Computed properties of Ca2Zr2SSe5 (Amm2)

Ca2Zr2SSe5 was built from Ba2Zr2SSe5 (Amm2; itself made from BaZrSe3 by substitution) by replacing Ba by Ca.

How was it computed?
VASP relaxed the cell in PBE, with PBE PAW potentials (S, Ca_sv, Se, Zr_sv), a 450 eV cutoff, Gaussian smearing of 0.1 eV. A copy was also relaxed with the machine-learned potential SevenNet-l3i5.

Computing times, on virtual CPUs of a shared server
Method | k-points | One run
PBE (VASP) | 5×5×5 | 4.2 min on 1 CPU
SevenNet-l3i5 | n/a | under 1 s on 1 CPU
One run is the wall time to compute the 10-atom cell from scratch, at fixed geometry with those k-points, plus any analysis of its bands, orbitals and charges, which differs between methods.

A machine-learned potential finds that this structure, once disturbed, distorts and gains at least 178 meV per atom. The density of states is a broadened average over interpolated bands, and can be 20% or more from the value at the Fermi level itself. The formation energy's elemental references include the S8 molecule.

Where are the atoms?
The crystal is orthorhombic (Amm2). Its primitive cell in JSON:
{"lattice_angstrom": [[6.3553, 0.0, 0.0], [0.0, 3.4883, 6.4718], [0.0, -3.4883, 6.4718]], "species": ["S", "Se", "Se", "Se", "Se", "Se", "Zr", "Zr", "Ca", "Ca"], "fractional": [[0.0, 0.8581, 0.8581], [0.5, 0.1905, 0.6598], [0.5, 0.181, 0.181], [0.5, 0.6598, 0.1905], [0.0, 0.8415, 0.3712], [0.0, 0.3712, 0.8415], [0.7517, 0.0066, 0.0066], [0.2483, 0.0066, 0.0066], [0.0, 0.2756, 0.2756], [0.5, 0.609, 0.609]]}

What is known of its stability?
At 0 K, SevenNet-l3i5 finds it unstable, with imaginary vibration at the zone centre (down to 96i cm⁻¹).

What does the calculation predict?
Property | Method and value
Formation energy (eV/atom) | PBE gives −1.373, SevenNet-l3i5 gives −1.358
Volume per atom (Å³) | PBE gives 28.70, SevenNet-l3i5 gives 28.31
Density of states at E_F (states/eV per atom) | PBE gives 0.12

It has no band gap in PBE, and the states at the Fermi level are mainly Se p and Zr d.